Relaxed structures: Sn3GeSi2N8

Biaxial strain was applied to Sn3GeSi2N8 in the (100) plane. Positive strain is tensile. Indices refer to the conventional cell of the ordered crystal (Pm). The atoms and the rest of the lattice relaxed, so that the only stress is the imposed one.

Sn3GeSi2N8 (Pm), +0.5% biaxial strain in the (100) plane, relaxed in PBE (VASP):
{"group": "Pm", "cell": {"a": 8.322, "b": 3.223, "c": 8.435, "beta": 119.33}, "sites": [["Ge", "1a", 0.1571, 0, 0.7589], ["N", "1a", 0.3058, 0, 0.007], ["N", "1a", 0.324, 0, 0.6749], ["N", "1a", 0.7143, 0, 0.652], ["N", "1a", 0.9401, 0, 0.2884], ["N", "1b", 0.0171, 0.5, 0.693], ["N", "1b", 0.3245, 0.5, 0.3447], ["N", "1b", 0.6788, 0.5, 0.0044], ["N", "1b", 0.6935, 0.5, 0.3501], ["Si", "1b", 0.7745, 0.5, 0.5861], ["Si", "1b", 0.8251, 0.5, 0.2406], ["Sn", "1a", 0.2225, 0, 0.4021], ["Sn", "1a", 0.6056, 0, 0.8343], ["Sn", "1b", 0.4172, 0.5, 0.1634]]}

Sn3GeSi2N8 (Pm), +1% biaxial strain in the (100) plane, relaxed in PBE (VASP):
{"group": "Pm", "cell": {"a": 8.314, "b": 3.239, "c": 8.435, "beta": 119.2}, "sites": [["Ge", "1a", 0.4003, 0, 0.2422], ["N", "1a", 0.0623, 0, 0.3487], ["N", "1a", 0.3046, 0, 0.9945], ["N", "1a", 0.6462, 0, 0.707], ["N", "1a", 0.6508, 0, 0.3249], ["N", "1b", 0.3245, 0.5, 0.3066], ["N", "1b", 0.3414, 0.5, 0.6499], ["N", "1b", 0.6782, 0.5, 0.9943], ["N", "1b", 0.978, 0.5, 0.6629], ["Si", "1b", 0.1884, 0.5, 0.4142], ["Si", "1b", 0.5819, 0.5, 0.7571], ["Sn", "1a", 0.7722, 0, 0.1631], ["Sn", "1a", 0.8196, 0, 0.5973], ["Sn", "1b", 0.2516, 0.5, 0.8375]]}

Sn3GeSi2N8 (Pm), +1.5% biaxial strain in the (100) plane, relaxed in PBE (VASP):
{"group": "Pm", "cell": {"a": 8.305, "b": 3.255, "c": 8.403, "beta": 118.69}, "sites": [["Ge", "1a", 0.4024, 0, 0.2432], ["N", "1a", 0.0622, 0, 0.3492], ["N", "1a", 0.3103, 0, 0.9957], ["N", "1a", 0.6409, 0, 0.7024], ["N", "1a", 0.6526, 0, 0.3248], ["N", "1b", 0.3249, 0.5, 0.3059], ["N", "1b", 0.3394, 0.5, 0.6497], ["N", "1b", 0.6815, 0.5, 0.9927], ["N", "1b", 0.9762, 0.5, 0.6714], ["Si", "1b", 0.1884, 0.5, 0.4142], ["Si", "1b", 0.5793, 0.5, 0.7548], ["Sn", "1a", 0.7731, 0, 0.1604], ["Sn", "1a", 0.8191, 0, 0.597], ["Sn", "1b", 0.2495, 0.5, 0.8385]]}

Sn3GeSi2N8 (Pm), +1.5% biaxial strain in the (100) plane, other dimensions held, relaxed in PBE (VASP):
{"group": "Pm", "cell": {"a": 8.364, "b": 3.255, "c": 8.519, "beta": 119.37}, "sites": [["Ge", "1a", 0.1599, 0, 0.7607], ["N", "1a", 0.3139, 0, 0.0073], ["N", "1a", 0.3256, 0, 0.6752], ["N", "1a", 0.7145, 0, 0.6508], ["N", "1a", 0.9378, 0, 0.2907], ["N", "1b", 0.0191, 0.5, 0.6951], ["N", "1b", 0.3112, 0.5, 0.3355], ["N", "1b", 0.6835, 0.5, 0.0045], ["N", "1b", 0.692, 0.5, 0.3501], ["Si", "1b", 0.7762, 0.5, 0.5859], ["Si", "1b", 0.8233, 0.5, 0.2406], ["Sn", "1a", 0.2202, 0, 0.403], ["Sn", "1a", 0.608, 0, 0.8359], ["Sn", "1b", 0.4148, 0.5, 0.1647]]}
